CaMg2Zn9 (C2/m)

The starting structure is a calculated one from the Alexandria database (agm003211760).

How was it computed?
r2SCAN: meta-GGA DFT (our DFT code), gave the structure
PBEsol: plane-wave DFT (our DFT code), relaxed for itself
PET-MAD-S 1.6: machine-learned potential, relaxed for itself

Computing times, on virtual CPUs of a shared AMD EPYC server
Method | k-points | One run
r2SCAN (our DFT code) | 8×8×4 | 1.9 min on 1 CPU
r2SCAN (VASP) | 8×8×4 | not given
PBEsol (our DFT code) | 8×8×4 | 77 s on 1 CPU
r2SCAN+D4 (our DFT code) | 8×8×4 | 78 s on 1 CPU
HSE06 (our DFT code) | 8×8×4 | 2.1 min on 8 CPUs
HSEsol (our DFT code) | 8×8×4 | 2 min on 8 CPUs
PET-MAD-S 1.6 | n/a | under 1 s on 1 CPU
One run is the wall time to compute the 12-atom cell from scratch, at fixed geometry with those k-points, plus any analysis of its bands, orbitals and charges, which differs between methods.

To within 0.02 Å, the relaxed crystal has the higher symmetry R-3m. In a test of crystals so near a higher symmetry, about one in twenty had stopped over 1 meV per atom short of its minimum. The density of states is a broadened average over interpolated bands, and can be 20% or more from the value at the Fermi level itself.

What does the calculation predict?
Property | Method and value
Formation energy (eV/atom) | r2SCAN gives −0.212, PBEsol gives −0.195, PET-MAD-S 1.6 gives −0.245
Volume per atom (Å³) | r2SCAN gives 16.47, PBEsol gives 16.23, PET-MAD-S 1.6 gives 16.47
Bulk modulus (GPa) | PBEsol gives 74, PET-MAD-S 1.6 gives 64
Density of states within 0.4 eV of E_F (states/eV per atom) | r2SCAN gives 0.28, PBEsol gives 0.29

It has no band gap in r2SCAN. It has none in HSE06 or HSEsol either.

What is known of its stability?
At 0 K, PBEsol finds no imaginary vibration at the zone centre.

Where are the atoms?
The crystal is monoclinic (C2/m). Its primitive cell in extended XYZ format, in Å:
12
Lattice="2.6163 -4.5331 -0.0021 5.2339 0.0008 -0.0021 -2.6201 1.5127 8.3284" pbc="T T T"
Mg 0 0 3.554
Mg 5.23 -3.02 4.771
Ca 0 0 0
Zn 2.615 -1.51 4.162
Zn 2.617 -1.511 0.002
Zn 2.613 -1.509 8.322
Zn 1.288 -0.744 6.205
Zn 3.942 -2.276 2.119
Zn 2.613 -3.04 6.207
Zn 2.617 0.02 2.118
Zn 3.939 -0.743 6.207
Zn 1.291 -2.276 2.118